Computed properties of Y2ScIrGa3SnGe (Pm)

This crystal was modelled from Y2ScIrGa3Ge2 (Amm2) by replacing 50% of the Ge by Sn in an ordered pattern.

How was it computed?
The geometry is from r2SCAN (500 eV cutoff) under symmetry constraints. Values from the hybrid HSE06 and PBEsol follow a separate relaxation.

Computing times, on virtual CPUs of a shared AMD EPYC server
Method | k-points | One run
r2SCAN | 8×6×6 | 4 min on 1 CPU
PBEsol | 8×6×6 | 2.1 min on 1 CPU
r2SCAN+SOC | 8×6×6 | 2.8 min on 6 CPUs
HSE06 | 8×6×6 | 3.7 min on 8 CPUs
One run is the wall time to compute the 9-atom cell from scratch, at fixed geometry with those k-points, plus any analysis of its bands, orbitals and charges, which differs between methods.

HSE06 tends to make a metal's bands too wide and its moments too large, so a GGA is often nearer to measurement. The density of states is a broadened average over interpolated bands, and can be 20% or more from the value at the Fermi level itself.

Where are the atoms?
The crystal is monoclinic (Pm). Its primitive cell in fractional coordinates:
a, b, c = 4.197, 6.982, 6.977 Å; α, β, γ = 118.74°, 90°, 90°
Sc 0 0.3931 0.4055
Ga 0.5 0.0084 0.0143
Ga 0.5 0.7965 0.5628
Ga 0.5 0.5553 0.7831
Sn 0.5 0.4516 0.1336
Ge 0.5 0.133 0.4508
Y 0 0.1924 0.7819
Y 0 0.8051 0.2031
Ir 0 0.7786 0.7788

What is known of its stability?
At 0 K, PBEsol finds no imaginary vibration at the zone centre. Its r2SCAN energy of mixing from Y2ScIrGa3Ge2 and Y2ScIrGa3Sn2 in the Amm2 structure is +9 meV/atom.

What does the calculation predict?
Formation energy (eV/atom): r2SCAN gives −0.823, HSE06 gives −0.866, PBEsol gives −0.792
Volume per atom (Å³): r2SCAN gives 19.92, HSE06 gives 19.85, PBEsol gives 19.40
Bulk modulus (GPa): r2SCAN gives 93, PBEsol gives 96
Density of states within 0.4 eV of E_F (states/eV per atom): r2SCAN gives 0.30, HSE06 gives 0.24, PBEsol gives 0.32
Shear modulus (GPa): r2SCAN gives 59, PBEsol gives 61
Debye temperature from elasticity (K): r2SCAN gives 340, PBEsol gives 344

It has no band gap in r2SCAN. It has none in HSE06 either.